Relaxed structures: CuAlO2

In CuAlO2, one Al atom in 16 was replaced by Ti, Co or Tl. All runs used one cell of 64 atoms, in which the atoms and the lattice relaxed.

Ti substituting for Al in CuAlO2 (R-3m), 1 in 16, spin-polarized, relaxed in r2SCAN (doubtful: the run may have ended in a false, metastable or unconverged electronic or spin state):
{"group": "R-3m", "cell": {"a": 11.444, "c": 16.951}, "sites": [["Al", "9e", 0, 0.5, 0], ["Al", "18f", 0, 0.253, 0], ["Al", "18h", 0.0831, 0.1661, 0.6667], ["Cu", "3b", 0, 0, 0.5], ["Cu", "9d", 0, 0.5, 0.5], ["Cu", "18g", 0, 0.249, 0.5], ["Cu", "18h", 0.085, 0.17, 0.1671], ["O", "6c", 0, 0, 0.3901], ["O", "18h", 0.0009, 0.5004, 0.3903], ["O", "18h", 0.0831, 0.1663, 0.2766], ["O", "18h", 0.089, 0.1781, 0.0581], ["O", "36i", 0.0014, 0.2498, 0.39], ["Ti", "3a", 0, 0, 0]]}

Ti substituting for Al in CuAlO2 (R-3m), 1 in 16, spin-polarized, relaxed in PBEsol:
{"group": "R-3m", "cell": {"a": 11.457, "c": 16.912}, "sites": [["Al", "9e", 0, 0.5, 0], ["Al", "18f", 0, 0.2531, 0], ["Al", "18h", 0.083, 0.1661, 0.6668], ["Cu", "3b", 0, 0, 0.5], ["Cu", "9d", 0, 0.5, 0.5], ["Cu", "18g", 0, 0.2493, 0.5], ["Cu", "18h", 0.0851, 0.1702, 0.1669], ["O", "6c", 0, 0, 0.3904], ["O", "18h", 0.0007, 0.5004, 0.3906], ["O", "18h", 0.0832, 0.1663, 0.2763], ["O", "18h", 0.0884, 0.1767, 0.0579], ["O", "36i", 0.0011, 0.2497, 0.3903], ["Ti", "3a", 0, 0, 0]]}

Co substituting for Al in CuAlO2 (R-3m), 1 in 16, relaxed in r2SCAN:
{"group": "R-3m", "cell": {"a": 11.375, "c": 16.94}, "sites": [["Al", "9e", 0, 0.5, 0], ["Al", "18f", 0, 0.2496, 0], ["Al", "18h", 0.0834, 0.1667, 0.6666], ["Co", "3a", 0, 0, 0], ["Cu", "3b", 0, 0, 0.5], ["Cu", "9d", 0, 0.5, 0.5], ["Cu", "18g", 0, 0.2502, 0.5], ["Cu", "18h", 0.0825, 0.165, 0.1666], ["O", "6c", 0, 0, 0.3902], ["O", "18h", 0, 0.5, 0.6098], ["O", "18h", 0.0833, 0.1665, 0.2765], ["O", "18h", 0.0842, 0.1684, 0.0573], ["O", "36i", 0, 0.2501, 0.6098]]}

Co substituting for Al in CuAlO2 (R-3m), 1 in 16, relaxed in PBEsol:
{"group": "R-3m", "cell": {"a": 11.388, "c": 16.899}, "sites": [["Al", "9e", 0, 0.5, 0], ["Al", "18f", 0, 0.2493, 0], ["Al", "18h", 0.0834, 0.1668, 0.6666], ["Co", "3a", 0, 0, 0], ["Cu", "3b", 0, 0, 0.5], ["Cu", "9d", 0, 0.5, 0.5], ["Cu", "18g", 0, 0.2503, 0.5], ["Cu", "18h", 0.0823, 0.1646, 0.1665], ["O", "6c", 0, 0, 0.3906], ["O", "18h", 0.0001, 0.5001, 0.6096], ["O", "18h", 0.0833, 0.1666, 0.2762], ["O", "18h", 0.0838, 0.1676, 0.0575], ["O", "36i", 0.0001, 0.2502, 0.6095]]}

Tl substituting for Al in CuAlO2 (R-3m), 1 in 16, relaxed in r2SCAN:
{"group": "R-3m", "cell": {"a": 11.542, "c": 16.972}, "sites": [["Al", "9e", 0, 0.5, 0], ["Al", "18f", 0, 0.2571, 0], ["Al", "18h", 0.0827, 0.1654, 0.6669], ["Cu", "3b", 0, 0, 0.5], ["Cu", "9d", 0, 0.5, 0.5], ["Cu", "18g", 0, 0.2476, 0.5], ["Cu", "18h", 0.0886, 0.1772, 0.1683], ["O", "6c", 0, 0, 0.3899], ["O", "18h", 0.0022, 0.5011, 0.3907], ["O", "18h", 0.083, 0.1659, 0.2769], ["O", "18h", 0.0967, 0.1933, 0.0603], ["O", "36i", 0.0031, 0.2494, 0.3897], ["Tl", "3a", 0, 0, 0]]}

Tl substituting for Al in CuAlO2 (R-3m), 1 in 16, relaxed in PBEsol:
{"group": "R-3m", "cell": {"a": 11.558, "c": 16.931}, "sites": [["Al", "9e", 0, 0.5, 0], ["Al", "18f", 0, 0.2569, 0], ["Al", "18h", 0.0827, 0.1655, 0.6668], ["Cu", "3b", 0, 0, 0.5], ["Cu", "9d", 0, 0.5, 0.5], ["Cu", "18g", 0, 0.2477, 0.5], ["Cu", "18h", 0.0888, 0.1777, 0.1684], ["O", "6c", 0, 0, 0.3902], ["O", "18h", 0.002, 0.501, 0.3909], ["O", "18h", 0.083, 0.166, 0.2767], ["O", "18h", 0.0967, 0.1935, 0.0607], ["O", "36i", 0.0031, 0.2494, 0.3901], ["Tl", "3a", 0, 0, 0]]}
